Relaxed structures: MoSTe

In a sheet of MoSTe, every Mo atom was replaced by Sn, W or Re. Each began in the structure of MoSTe, and the atoms and the in-plane lattice relaxed within its symmetry.

A sheet of SnSTe, held on the lattice of MoSTe, relaxed in PBE (VASP):
3
Lattice="1.6829 -2.9148 0 1.6829 2.9148 0 0 0 16.3957" pbc="T T F"
S 1.683 0.972 5.997
Sn 1.683 -0.972 7.624
Te 1.683 0.972 10.748
